Relaxed structures from a DFT study of Y on Ce's site in CeO2 (Fm-3m)

They can include metastable forms and reference structures, such as a clean host or a free molecule. Learned potentials proposed many of the starting structures, and made any amorphous part.

A periodic cell (Ce19O40Y, charge +1), relaxed in HSE06:
60
Lattice="-2.7188 5.4377 8.1565 8.1565 5.4377 2.7188 -8.1565 5.4377 -2.7188" pbc="T T T"
O -4.081 6.837 -1.334
Ce -2.698 2.681 -0.016
Ce -5.381 5.347 0.001
Ce 0.02 5.443 0.016
Ce -2.73 8.123 0.033
Y -0.185 10.67 0.003
O 1.353 1.346 0.707
O -6.802 6.789 1.045
O -4.075 4.067 1.338
O -1.36 4.054 1.336
O 1.38 4.079 1.391
O 4.109 4.157 1.379
O -4.078 6.763 1.382
O 1.359 6.795 1.35
O -1.435 9.428 1.386
O -4.123 9.498 1.363
O 1.342 9.493 1.414
O -1.347 6.754 1.487
Ce -0.085 2.762 2.705
Ce -2.722 5.435 2.749
Ce 2.714 5.464 2.719
Ce -5.434 8.168 2.682
Ce -2.721 10.875 2.713
Ce 0.015 8.157 2.752
O -1.337 4.083 4.031
O -9.519 9.501 4.04
O 1.325 4.081 4.124
O -4.073 6.837 4.054
O 1.37 6.78 4.058
O 4.086 6.788 4.062
O 6.785 6.764 4.117
O -4.074 9.525 4.092
O -1.361 9.545 4.06
O 1.368 9.501 4.116
O -6.789 9.555 4.097
O -4.089 12.248 4.095
O -1.365 12.259 4.105
O -1.357 6.81 4.382
Ce -2.784 8.229 5.437
Ce 2.741 8.156 5.429
Ce -5.44 10.902 5.449
Ce -0.015 10.903 5.394
Ce 0.059 5.379 5.456
Ce -2.722 13.593 5.456
O 1.35 12.285 6.657
O -4.084 6.779 6.763
O 1.367 6.854 6.772
O -6.788 9.537 6.793
O -4.067 9.506 6.795
O -1.314 9.532 6.763
O 4.117 9.544 6.78
O 1.428 9.596 6.799
O -1.365 12.232 6.815
O -4.08 12.194 6.855
O -1.369 6.793 7.393
Ce 2.767 10.931 8.141
Ce -0.029 13.608 8.142
Ce 0.172 8.345 8.154
O 4.026 9.431 9.473
O 1.36 12.275 9.463

A periodic cell (Ce19O40Y, net moment 1 μB), relaxed in HSE06:
60
Lattice="-2.7188 5.4377 8.1565 8.1565 5.4377 2.7188 -8.1565 5.4377 -2.7188" pbc="T T T"
O -4.068 4.064 -1.333
O -6.769 6.836 -1.329
Ce -2.7 2.706 0.011
Ce -5.46 5.417 0.004
Ce -0.015 5.434 -0.005
Ce -2.791 8.082 0.004
O -1.376 9.516 1.17
O 1.347 4.094 1.335
O -4.078 4.058 1.433
O -1.361 4.082 1.355
O 4.058 4.062 1.355
O -6.813 6.782 1.379
O -4.104 6.77 1.36
O -1.377 6.786 1.375
O 1.349 6.795 1.365
O 4.066 6.785 1.373
O -4.097 9.495 1.375
O 1.382 9.503 1.394
Ce 0.001 2.711 2.71
Ce -2.716 5.425 2.744
Ce 2.71 5.42 2.723
Ce 0.039 8.124 2.71
Ce -5.446 8.155 2.73
Ce -2.744 10.91 2.7
O -1.359 9.505 3.945
O -1.365 4.068 4.067
O 1.353 4.069 4.074
O -4.082 6.8 4.066
O -1.363 6.78 4.082
O 1.351 6.795 4.073
O 4.065 6.778 4.08
O 6.778 6.822 4.114
O -9.495 9.512 4.054
O -6.792 9.519 4.089
O -4.08 9.521 4.088
O 1.359 9.501 4.096
O -4.059 12.234 4.061
O -1.363 12.231 4.111
Ce -0.01 5.436 5.448
Ce -2.722 8.149 5.424
Ce -5.429 10.864 5.439
Ce 0.006 10.869 5.428
Ce 2.716 8.156 5.468
Ce -2.666 13.572 5.458
O -1.364 9.533 6.741
O -4.092 6.824 6.769
O -1.322 6.838 6.777
O 1.383 6.801 6.799
O -4.07 9.522 6.803
O 1.357 9.526 6.796
O -6.8 12.206 6.793
O -4.08 12.232 6.782
O -1.358 12.239 6.812
O 1.358 12.24 6.815
O 4.077 9.517 6.95
Ce -0.008 8.157 8.146
Y -2.631 5.522 8.159
Ce 2.691 10.923 8.187
Ce -0.012 13.62 8.168
O 4.057 9.52 9.726

A periodic cell (Ce19O40Y, charge -1), relaxed in HSE06:
60
Lattice="-2.7188 5.4377 8.1565 8.1565 5.4377 2.7188 -8.1565 5.4377 -2.7188" pbc="T T T"
O -6.773 6.817 -1.338
Y 0.001 0.001 0.001
Ce -2.708 2.705 -0.001
Ce -5.443 5.438 -0.013
Ce 0.001 5.439 0.001
Ce -2.708 8.172 -0.002
O -4.078 4.075 1.358
O -1.359 4.084 1.353
O 1.353 4.082 1.36
O 4.07 4.082 1.37
O -6.795 6.794 1.367
O -4.078 6.801 1.358
O -1.359 6.795 1.352
O 1.353 6.794 1.361
O 4.069 6.796 1.369
O -4.085 9.52 1.361
O -1.38 9.498 1.383
O 1.383 9.497 1.381
Ce -0.001 2.707 2.709
Ce -2.72 5.439 2.712
Ce 2.712 5.438 2.722
Ce -5.437 8.157 2.72
Ce -0.001 8.171 2.71
Ce -2.704 10.877 2.713
O -1.368 4.082 4.07
O 1.359 4.075 4.08
O -4.078 6.794 4.071
O -1.367 6.795 4.069
O 1.359 6.802 4.079
O 4.071 6.793 4.079
O 6.778 6.818 4.102
O -9.494 9.497 4.057
O -6.788 9.521 4.078
O -4.076 9.513 4.079
O -1.349 9.52 4.088
O 1.361 9.521 4.087
O -4.076 12.24 4.078
O -1.349 12.232 4.089
Ce -0.014 5.438 5.444
Ce -2.716 8.143 5.448
Ce 2.72 8.158 5.439
Ce -5.427 10.877 5.435
Ce 0.004 10.876 5.448
Ce -2.716 13.608 5.448
O -4.1 6.817 6.778
O -1.338 6.818 6.775
O 1.367 6.794 6.797
O -6.786 9.52 6.788
O -4.07 9.52 6.797
O -1.358 9.52 6.805
O 1.361 9.512 6.799
O 4.079 9.521 6.79
O -6.787 12.232 6.788
O -4.07 12.231 6.798
O -1.358 12.232 6.805
O 1.361 12.239 6.799
Ce -0.009 8.145 8.159
Ce 2.725 10.876 8.172
Ce -0.009 13.608 8.159
O 4.057 9.497 9.495

A periodic cell (Ce19O40Y, net moment 1 μB), relaxed in HSE06:
60
Lattice="-2.7188 5.4377 8.1565 8.1565 5.4377 2.7188 -8.1565 5.4377 -2.7188" pbc="T T T"
O -4.23 4.076 -1.363
O -6.761 6.823 -1.344
Ce -2.692 8.137 -0.052
Ce -2.737 2.712 0.004
Ce -0.008 5.441 0.014
Ce -5.455 5.479 0.03
O -4.1 6.801 1.341
O -4.067 4.085 1.361
O -1.353 4.083 1.352
O 1.35 4.083 1.361
O 4.062 4.067 1.366
O -6.799 6.78 1.372
O -1.377 6.79 1.365
O 1.374 6.784 1.382
O 4.081 6.783 1.361
O -3.919 9.521 1.359
O -1.147 9.513 1.369
O 1.15 9.509 1.369
Ce 0.008 2.705 2.7
Ce -2.72 5.428 2.708
Ce 2.744 5.429 2.715
Ce -5.407 8.162 2.723
Ce 0 8.078 2.796
Ce -2.695 10.926 2.752
O -1.335 4.065 4.066
O 1.435 4.059 4.075
O -4.081 6.803 4.055
O -1.367 6.768 4.084
O 1.356 6.769 4.108
O 4.06 6.803 4.087
O 6.761 6.83 4.09
O -9.484 9.508 4.055
O -6.783 9.501 4.079
O -4.083 9.532 4.082
O -1.366 9.502 4.094
O 1.375 9.496 4.093
O -4.063 12.245 4.078
O -1.351 12.226 4.091
Ce -2.735 8.165 5.441
Ce 2.724 8.162 5.448
Ce -5.452 10.869 5.432
Ce -0.001 10.86 5.444
Ce 0.002 5.416 5.463
Ce -2.711 13.623 5.454
O -4.098 6.843 6.758
O -1.334 6.84 6.765
O 1.376 6.784 6.814
O -4.144 9.536 6.805
O -1.392 9.535 6.809
O 1.351 9.513 6.801
O 4.089 9.523 6.79
O -6.767 12.233 6.802
O -4.067 12.242 6.795
O -1.354 12.236 6.808
O 1.353 12.236 6.8
Y -2.719 5.532 8.07
Ce -0.016 13.563 8.119
Ce -0.013 8.15 8.155
Ce 2.724 10.877 8.167
O 4.05 9.516 9.488

A periodic cell (Ce19O40Y, charge +3), relaxed in HSE06:
60
Lattice="-2.7188 5.4377 8.1565 8.1565 5.4377 2.7188 -8.1565 5.4377 -2.7188" pbc="T T T"
O -4.059 4.104 -1.348
O -4.262 6.847 -1.346
Ce -2.64 2.711 -0.026
Ce 0.006 5.449 0.013
Ce -2.771 8.093 0.043
Y -0.215 10.495 0.013
Ce -5.372 5.305 0.071
O 1.237 1.353 0.63
O -6.821 6.781 1.096
O -1.364 4.059 1.334
O -4.072 4.033 1.365
O 1.392 4.063 1.374
O 4.121 4.185 1.378
O -4.065 6.742 1.381
O 1.412 6.798 1.351
O -1.482 9.382 1.396
O -4.141 9.485 1.352
O 1.338 9.511 1.427
O -1.315 6.737 1.473
Ce -2.708 5.443 2.747
Ce 2.752 5.476 2.723
Ce -5.442 8.157 2.686
Ce -2.733 10.857 2.712
Ce -0.082 2.804 2.761
Ce 0.028 8.132 2.762
O -1.342 4.095 4.043
O -1.354 9.568 4.049
O 1.333 4.072 4.111
O 1.427 6.772 4.065
O 4.186 6.769 4.069
O 6.977 6.768 4.07
O -4.085 6.858 4.077
O -9.509 9.521 4.054
O 1.375 9.486 4.135
O -6.771 9.552 4.097
O -4.067 9.56 4.056
O -4.172 12.267 4.097
O -1.414 12.274 4.077
O -1.329 6.826 4.333
Ce 0.074 5.354 5.399
Ce 2.751 8.15 5.436
Ce -2.774 8.288 5.357
Ce -0.018 10.932 5.382
Ce -2.754 13.585 5.448
Ce -5.495 10.9 5.456
O 1.326 12.295 6.668
O -3.873 6.779 6.793
O 1.182 6.859 6.79
O -4.074 9.506 6.769
O -1.298 9.51 6.756
O 1.465 9.632 6.806
O 4.128 9.562 6.781
O -1.407 12.231 6.798
O -4.166 12.175 6.863
O -1.487 6.783 7.512
Ce 2.804 10.937 8.13
Ce -0.006 13.61 8.137
Ce 0.208 8.473 8.151
O 4.001 9.394 9.462
O 1.474 12.288 9.457

A periodic cell (Ce19O40Y, charge +2, net moment 1 μB), relaxed in DD-RSH-CAM:
60
Lattice="-2.7188 5.4377 8.1565 8.1565 5.4377 2.7188 -8.1565 5.4377 -2.7188" pbc="T T T"
O -4.065 4.096 -1.35
O -4.147 6.84 -1.342
Ce -2.661 2.679 -0.03
Ce 0.011 5.437 0.018
Ce -2.749 8.102 0.045
Y -0.235 10.599 0.009
Ce -5.356 5.302 0.078
O 1.343 1.337 0.652
O -6.811 6.786 1.061
O -1.363 4.057 1.335
O 1.379 6.792 1.347
O -4.135 9.5 1.35
O 1.393 4.039 1.376
O -4.069 4.061 1.36
O -4.071 6.752 1.385
O -1.461 9.41 1.384
O 1.337 9.513 1.427
O -1.333 6.749 1.486
Ce -2.716 5.435 2.75
Ce 2.735 5.475 2.712
Ce -5.441 8.166 2.675
Ce 0.025 8.157 2.75
Ce -2.724 10.884 2.696
Ce -0.118 2.777 2.752
O -1.333 4.076 4.033
O -4.08 6.848 4.044
O -9.517 9.526 4.041
O -1.364 9.555 4.042
O 1.32 4.085 4.115
O 1.393 6.777 4.051
O 4.109 6.792 4.061
O 6.834 6.764 4.117
O -4.081 9.531 4.068
O 1.375 9.493 4.136
O -6.78 9.556 4.094
O -4.122 12.249 4.098
O -1.385 12.261 4.111
O -1.353 6.807 4.372
Ce 0.087 5.357 5.399
Ce 2.747 8.143 5.443
Ce -2.807 8.28 5.352
Ce -0.023 10.909 5.391
Ce -5.472 10.906 5.46
Ce -2.747 13.589 5.47
O 1.337 12.293 6.654
O -4.021 6.792 6.754
O 1.294 6.866 6.772
O -4.071 9.519 6.775
O -1.299 9.49 6.757
O 4.13 9.548 6.789
O 1.449 9.61 6.811
O -1.383 12.225 6.814
O -4.111 12.194 6.864
O -1.379 6.774 7.506
Ce 2.799 10.955 8.137
Ce -0.023 13.617 8.136
Ce 0.237 8.43 8.155
O 4.009 9.422 9.476
O 1.404 9.605 9.53
O 1.395 12.277 9.46

A periodic cell (Ce19O40Y, charge +1), relaxed in DD-RSH-CAM:
60
Lattice="-2.7188 5.4377 8.1565 8.1565 5.4377 2.7188 -8.1565 5.4377 -2.7188" pbc="T T T"
O -4.087 6.827 -1.336
Ce -2.689 2.685 -0.02
Ce -5.371 5.341 0.019
Ce 0.016 5.444 0.018
Ce -2.729 8.133 0.033
Y -0.172 10.685 -0.002
O 1.358 1.351 0.697
O -6.799 6.797 1.037
O -4.078 4.084 1.345
O -1.367 4.064 1.33
O 1.362 6.789 1.347
O 1.378 4.07 1.395
O 4.107 4.142 1.382
O -4.073 6.777 1.384
O -1.434 9.44 1.378
O -4.119 9.514 1.364
O 1.352 9.484 1.425
O -1.345 6.763 1.49
Ce -0.097 2.77 2.714
Ce -2.726 5.437 2.747
Ce 2.717 5.466 2.716
Ce -5.429 8.166 2.682
Ce 0.019 8.165 2.746
Ce -2.715 10.877 2.706
O -1.339 4.073 4.023
O -9.508 9.497 4.029
O 1.327 4.088 4.134
O -4.078 6.822 4.055
O 1.372 6.789 4.05
O 4.084 6.803 4.061
O 6.785 6.78 4.128
O -6.781 9.546 4.106
O -4.077 9.508 4.089
O -1.363 9.536 4.051
O 1.37 9.509 4.125
O -4.09 12.234 4.096
O -1.364 12.249 4.113
O -1.363 6.797 4.388
Ce 0.067 5.37 5.447
Ce -2.794 8.235 5.42
Ce 2.736 8.151 5.437
Ce -0.021 10.893 5.399
Ce -5.447 10.9 5.454
Ce -2.728 13.59 5.461
O 1.347 12.277 6.651
O -4.089 6.799 6.757
O 1.357 6.846 6.767
O -6.784 9.528 6.798
O -4.071 9.519 6.789
O -1.316 9.531 6.76
O 4.115 9.53 6.778
O 1.424 9.582 6.808
O -1.368 12.232 6.818
O -4.08 12.206 6.859
O -1.362 6.801 7.389
Ce 2.768 10.919 8.143
Ce -0.027 13.606 8.141
Ce 0.169 8.34 8.157
O 4.026 9.445 9.469
O 1.359 12.263 9.462

A periodic cell (Ce19O40Y, charge -1), relaxed in DD-RSH-CAM:
60
Lattice="-2.7188 5.4377 8.1565 8.1565 5.4377 2.7188 -8.1565 5.4377 -2.7188" pbc="T T T"
O -6.779 6.814 -1.342
Y 0.001 0.001 0.001
Ce -2.705 2.702 -0.002
Ce -5.45 5.437 -0.016
Ce 0 5.438 0.001
Ce -2.704 8.175 -0.001
O -4.077 4.077 1.356
O -1.36 4.083 1.354
O 1.353 4.082 1.361
O 4.072 4.082 1.366
O -6.796 6.796 1.367
O -4.078 6.799 1.356
O -1.359 6.795 1.353
O 1.353 6.794 1.361
O 4.07 6.796 1.365
O -4.084 9.518 1.36
O -1.375 9.502 1.378
O 1.377 9.5 1.376
Ce -0.001 2.703 2.707
Ce -2.72 5.439 2.715
Ce 2.715 5.437 2.722
Ce -5.436 8.157 2.72
Ce -0.002 8.175 2.707
Ce -2.702 10.877 2.706
O -1.365 4.081 4.071
O 1.356 4.077 4.08
O -4.076 6.796 4.071
O -1.363 6.795 4.071
O 1.356 6.8 4.079
O 4.072 6.795 4.078
O 6.782 6.815 4.096
O -9.5 9.501 4.062
O -6.787 9.519 4.079
O -4.073 9.515 4.079
O -1.354 9.518 4.087
O 1.36 9.519 4.087
O -4.073 12.238 4.078
O -1.353 12.233 4.087
Ce 2.72 8.157 5.438
Ce -5.432 10.877 5.437
Ce 0.003 10.876 5.443
Ce -0.015 5.438 5.453
Ce -2.715 8.139 5.451
Ce -2.716 13.611 5.451
O -4.095 6.814 6.782
O -1.342 6.815 6.781
O 1.368 6.796 6.799
O -6.787 9.519 6.792
O -4.07 9.519 6.796
O -1.358 9.52 6.805
O 1.362 9.515 6.802
O 4.08 9.52 6.79
O -6.788 12.234 6.793
O -4.07 12.231 6.798
O -1.358 12.232 6.805
O 1.36 12.238 6.802
Ce -0.011 8.141 8.16
Ce 2.733 10.878 8.173
Ce -0.012 13.614 8.159
O 4.062 9.501 9.499

A periodic cell (Ce19O40Y, net moment 1 μB), relaxed in DD-RSH-CAM:
60
Lattice="-2.7188 5.4377 8.1565 8.1565 5.4377 2.7188 -8.1565 5.4377 -2.7188" pbc="T T T"
O -4.223 4.081 -1.365
O -6.755 6.825 -1.341
Ce -2.696 8.138 -0.054
Ce -2.732 2.713 0.007
Ce -0.007 5.433 0.017
Ce -5.456 5.479 0.028
O -4.106 6.789 1.339
O -4.068 4.083 1.365
O -1.353 4.088 1.354
O 1.351 4.081 1.359
O 4.063 4.072 1.365
O -6.805 6.782 1.373
O -1.38 6.792 1.364
O 1.376 6.779 1.383
O 4.088 6.782 1.364
O -3.921 9.515 1.365
O -1.156 9.512 1.373
O 1.157 9.501 1.372
Ce 0.009 2.71 2.697
Ce -2.717 5.422 2.712
Ce 2.741 5.424 2.717
Ce -5.41 8.162 2.717
Ce 0.001 8.081 2.79
Ce -2.701 10.932 2.751
O -1.335 4.071 4.068
O 1.434 4.061 4.077
O -4.081 6.799 4.053
O -1.37 6.775 4.086
O 1.354 6.777 4.105
O 4.053 6.802 4.086
O 6.758 6.837 4.092
O -9.481 9.501 4.054
O -6.782 9.507 4.079
O -4.089 9.527 4.083
O -1.365 9.507 4.09
O 1.375 9.498 4.093
O -4.063 12.23 4.077
O -1.352 12.229 4.092
Ce -2.735 8.161 5.442
Ce -5.454 10.87 5.436
Ce -0.003 10.864 5.442
Ce 0.002 5.418 5.46
Ce 2.722 8.162 5.45
Ce -2.708 13.623 5.453
O -4.099 6.841 6.754
O -1.327 6.837 6.76
O 1.373 6.789 6.814
O -4.14 9.533 6.803
O -1.39 9.53 6.806
O 1.35 9.519 6.798
O 4.088 9.515 6.791
O -6.761 12.243 6.807
O -4.062 12.239 6.794
O -1.356 12.232 6.807
O 1.35 12.25 6.801
Y -2.716 5.532 8.073
Ce -0.011 13.563 8.121
Ce -0.017 8.153 8.154
Ce 2.728 10.876 8.165
O 4.046 9.509 9.486

A periodic cell (Ce19O40Y, charge +3), relaxed in DD-RSH-CAM:
60
Lattice="-2.7188 5.4377 8.1565 8.1565 5.4377 2.7188 -8.1565 5.4377 -2.7188" pbc="T T T"
O -4.058 4.085 -1.346
O -4.276 6.838 -1.34
Ce -2.632 2.719 -0.027
Ce 0.016 5.462 0.017
Ce -2.781 8.082 0.043
Y -0.205 10.455 0.015
Ce -5.363 5.291 0.087
O 1.067 1.415 0.596
O -6.806 6.796 1.099
O -1.368 4.072 1.344
O 1.438 6.801 1.34
O -4.151 9.489 1.348
O -4.069 4.037 1.359
O 1.397 4.073 1.386
O 4.119 4.156 1.374
O -4.049 6.74 1.393
O -1.494 9.384 1.394
O 1.336 9.506 1.437
O -1.291 6.741 1.475
Ce 2.764 5.478 2.715
Ce -5.443 8.153 2.685
Ce -2.735 10.844 2.711
Ce -0.081 2.812 2.767
Ce -2.695 5.443 2.752
Ce 0.043 8.135 2.764
O -1.345 9.55 4.041
O -4.053 9.556 4.048
O -1.335 4.076 4.05
O 1.33 4.09 4.116
O 1.447 6.787 4.056
O 4.209 6.774 4.073
O 7.017 6.781 4.05
O -4.093 6.856 4.085
O -9.49 9.516 4.055
O -6.75 9.544 4.096
O 1.375 9.497 4.15
O -4.19 12.257 4.107
O -1.417 12.254 4.07
O -1.328 6.811 4.335
Ce -2.766 8.306 5.343
Ce 0.091 5.354 5.402
Ce 2.752 8.148 5.437
Ce -0.022 10.924 5.382
Ce -2.751 13.57 5.446
Ce -5.495 10.897 5.472
O 1.314 12.286 6.668
O -3.83 6.799 6.803
O 1.156 6.865 6.787
O -4.07 9.518 6.767
O -1.279 9.526 6.751
O 4.145 9.549 6.774
O 1.478 9.614 6.829
O -1.415 12.237 6.792
O -4.175 12.18 6.87
O -1.673 6.856 7.496
Ce 2.813 10.92 8.123
Ce 0.003 13.597 8.132
Ce 0.209 8.46 8.153
O 4.002 9.398 9.448
O 1.511 12.267 9.458

A periodic cell (Ce19O40Y, charge +3, net moment 2 μB), relaxed in HSE06:
60
Lattice="-2.7188 5.4377 8.1565 8.1565 5.4377 2.7188 -8.1565 5.4377 -2.7188" pbc="T T T"
O -4.085 4.126 -1.354
O -4.145 6.861 -1.315
Ce -2.746 2.763 -0.028
Ce 0.003 5.444 0.006
Ce -2.752 8.092 0.048
Y -0.164 10.489 0.002
Ce -5.386 5.332 0.067
O 1.377 1.296 0.682
O -6.819 6.79 1.065
O 1.379 6.774 1.319
O 1.386 4.035 1.38
O -4.09 4.072 1.355
O -1.373 4.066 1.355
O 4.121 4.187 1.375
O -4.082 6.76 1.44
O -1.463 9.396 1.404
O -4.139 9.507 1.352
O 1.342 9.479 1.43
O -1.338 6.743 1.483
Ce -0.063 2.838 2.742
Ce 2.731 5.48 2.707
Ce -5.444 8.163 2.7
Ce -2.775 10.84 2.689
Ce -2.714 5.452 2.774
Ce 0.019 8.135 2.76
O 6.884 6.763 3.894
O -1.328 4.104 4.048
O 1.398 6.772 4.05
O -9.499 9.5 4.038
O -1.399 12.277 3.955
O 1.325 4.077 4.101
O 4.117 6.8 4.069
O -4.067 9.545 4.05
O 1.359 9.497 4.136
O -6.771 9.556 4.087
O -1.38 9.565 4.065
O -4.131 12.245 4.1
O -4.083 6.852 4.178
O -1.338 6.832 4.369
Ce 0.087 5.366 5.412
Ce 2.738 8.152 5.443
Ce -2.763 8.305 5.387
Ce -0.018 10.92 5.363
Ce -2.743 13.576 5.428
Ce -5.471 10.919 5.458
O 1.337 12.29 6.648
O -1.383 12.211 6.738
O 1.285 6.872 6.784
O -4.085 9.517 6.763
O -1.308 9.479 6.762
O 4.125 9.547 6.777
O 1.45 9.625 6.818
O -4.111 12.179 6.866
O -3.984 6.779 6.969
O -1.37 6.743 7.526
Ce -0.014 13.603 8.123
Ce 0.223 8.421 8.156
Ce 2.774 10.921 8.151
O 1.406 12.302 9.443
O 4.015 9.395 9.458

A periodic cell (Ce19O40Y, charge +3), relaxed in DD-RSH-CAM:
60
Lattice="-2.7188 5.4377 8.1565 8.1565 5.4377 2.7188 -8.1565 5.4377 -2.7188" pbc="T T T"
O -4.081 4.098 -1.349
O -4.155 6.842 -1.326
Ce -2.736 2.756 -0.064
Ce -0.003 5.449 0.008
Y -0.162 10.504 -0.024
Ce -5.382 5.323 0.081
Ce -2.754 8.095 0.05
O 1.36 1.311 0.625
O -6.799 6.812 1.087
O -4.09 4.076 1.343
O -1.368 4.068 1.348
O 1.376 6.781 1.305
O 1.399 4.041 1.396
O 4.128 4.171 1.384
O -4.07 6.761 1.425
O -1.469 9.42 1.384
O -4.147 9.503 1.362
O 1.336 9.492 1.435
O -1.334 6.757 1.491
Ce 2.747 5.494 2.705
Ce -5.455 8.145 2.7
Ce -2.806 10.798 2.721
Ce -0.042 2.881 2.784
Ce -2.714 5.445 2.764
Ce 0.021 8.15 2.75
O -1.39 12.253 3.935
O 1.405 6.793 4.037
O 6.936 6.768 4.006
O -9.5 9.493 4.041
O -1.321 4.094 4.056
O 1.325 4.105 4.122
O -4.091 6.835 4.135
O 4.142 6.799 4.071
O -4.075 9.518 4.059
O -1.392 9.536 4.064
O 1.357 9.511 4.141
O -6.774 9.565 4.099
O -4.136 12.223 4.11
O -1.352 6.809 4.382
Ce 0.093 5.382 5.42
Ce 2.746 8.155 5.443
Ce -2.786 8.277 5.391
Ce -0.027 10.911 5.368
Ce -2.75 13.567 5.423
Ce -5.489 10.923 5.469
O -1.397 12.209 6.722
O 1.319 12.298 6.653
O 1.294 6.883 6.771
O -4.094 9.529 6.761
O -1.31 9.48 6.77
O 4.136 9.527 6.766
O 1.456 9.626 6.826
O -4.013 6.791 6.937
O -4.118 12.193 6.878
O -1.355 6.751 7.483
Ce -0.021 13.6 8.112
Ce 0.229 8.434 8.153
Ce 2.797 10.929 8.17
O 4.023 9.405 9.442
O 1.392 12.285 9.452

A periodic cell (Ce19O40Y, atomic moments summing to 0.9 μB), relaxed in r2SCAN:
60
Lattice="-2.7188 5.4377 8.1565 8.1565 5.4377 2.7188 -8.1565 5.4377 -2.7188" pbc="T T T"
O -4.202 4.072 -1.358
O -4.063 6.79 -1.353
O -6.771 6.814 -1.344
Ce -2.737 2.711 0.005
Ce -0.012 5.437 0.015
Ce -5.463 5.463 0.019
Ce -2.695 8.135 -0.039
O -4.095 6.798 1.346
O -4.079 4.083 1.366
O -1.362 4.08 1.359
O 1.35 4.081 1.363
O 4.066 4.064 1.372
O -6.8 6.78 1.375
O -1.371 6.799 1.37
O 1.365 6.785 1.386
O 4.072 6.783 1.367
O -3.945 9.516 1.366
O -1.204 9.515 1.369
O 1.196 9.505 1.371
Ce 0.004 2.706 2.708
Ce -2.722 5.432 2.715
Ce 2.737 5.425 2.724
Ce -5.414 8.157 2.726
Ce 0.003 8.085 2.788
Ce -2.697 10.917 2.752
O -1.344 4.066 4.074
O 1.421 4.058 4.08
O -4.084 6.799 4.063
O -1.369 6.771 4.088
O 1.361 6.77 4.108
O 4.064 6.796 4.093
O 6.769 6.819 4.089
O -9.494 9.508 4.067
O -6.792 9.498 4.084
O -4.085 9.531 4.083
O -1.36 9.501 4.083
O 1.367 9.495 4.089
O -4.072 12.243 4.087
O -1.352 12.228 4.097
Ce -2.733 8.159 5.439
Ce -5.455 10.867 5.44
Ce -0.003 10.86 5.449
Ce -0.001 5.418 5.46
Ce 2.718 8.158 5.455
Ce -2.716 13.615 5.46
O -4.101 6.835 6.767
O -1.339 6.836 6.765
O 1.369 6.783 6.814
O -4.129 9.528 6.807
O -1.389 9.531 6.809
O 1.351 9.512 6.803
O 4.086 9.52 6.797
O -4.071 12.233 6.797
O -1.359 12.231 6.812
O 1.35 12.236 6.801
Y -2.714 5.523 8.08
Ce -0.025 13.572 8.137
Ce -0.013 8.147 8.155
Ce 2.719 10.876 8.167
O 4.054 9.517 9.503
